Computed properties of NaAgCaSnS4 (I-4)

NaAgCaSnS4 was built from Ag2ZnSnS4 (I-42m) by replacing 50% of the Ag by Na in an ordered pattern, then replacing Zn by Ca.

Our DFT code relaxed the cell in r2SCAN, with our DFT code's soft PAW datasets, plane waves to 500 eV, Gaussian smearing of 0.02 eV. That geometry also served for the hybrid HSE06 (our DFT code). A copy was also relaxed with PBEsol (our DFT code).

Computing times, on virtual CPUs of a shared AMD EPYC server
Method | k-points | One run
r2SCAN (our DFT code) | 5×5×5 | 55 s on 1 CPU
PBEsol (our DFT code) | 5×5×5 | 29 s on 1 CPU
r2SCAN (our DFT code, second run) | 5×5×5 | 29 s on 1 CPU
HSE06 (our DFT code) | 3×3×3 | 55 s on 1 CPU
DD-r2SCANH+SOC (our DFT code) | 3×3×3 | 1.9 min on 4 CPUs
One run is the wall time to compute the 8-atom cell from scratch, at fixed geometry with those k-points, plus any analysis of its bands, orbitals and charges, which differs between methods. One run of DD-r2SCANH+SOC (our DFT code) leaves out the run for its permittivity. Semilocal runs correct the energies, forces and stresses of HSE06 (our DFT code) for a coarse k-mesh, and a single run's time leaves them out.

The cell's proportions changed by 23% as it relaxed. The formation energy's elemental references include the S8 molecule. The HSE06 k-mesh is coarse, which can put its gap about 0.05 eV off.

The crystal is tetragonal (I-4). Its primitive cell in fractional coordinates:
a, b, c = 6.106, 6.106, 7.233 Å; α, β, γ = 114.97°, 114.97°, 90°
S 0.6156 0.5961 0.7587
S 0.4039 0.8569 0.2413
S 0.1431 0.1626 0.7587
S 0.8374 0.3844 0.2413
Ca 0 0 0
Na 0.25 0.75 0.5
Ag 0.75 0.25 0.5
Sn 0.5 0.5 0

Property | Method and value
Band gap (eV) | r2SCAN gives 2.02, HSE06 gives 2.70, PBEsol gives 1.53
Formation energy (eV/atom) | r2SCAN gives −1.054, PBEsol gives −0.888
Volume per atom (Å³) | r2SCAN gives 27.04, PBEsol gives 26.38
Mean static permittivity | r2SCAN gives 7.1, PBEsol gives 7.8
Bulk modulus (GPa) | PBEsol gives 41
Harmonic-mean electron mass (m_e) | r2SCAN gives 0.390, HSE06 gives 0.370, PBEsol gives 0.340

In r2SCAN the gap is direct; the valence edge is mainly S p and Ag d. Local-orbital BLYP in the program SIESTA disagrees on the volume per atom, giving 29.64 Å³. The hybrid DD-r2SCANH+SOC in our DFT code disagrees on the band gap, giving 3.43 eV.

At 0 K, r2SCAN finds no imaginary vibration at the zone centre.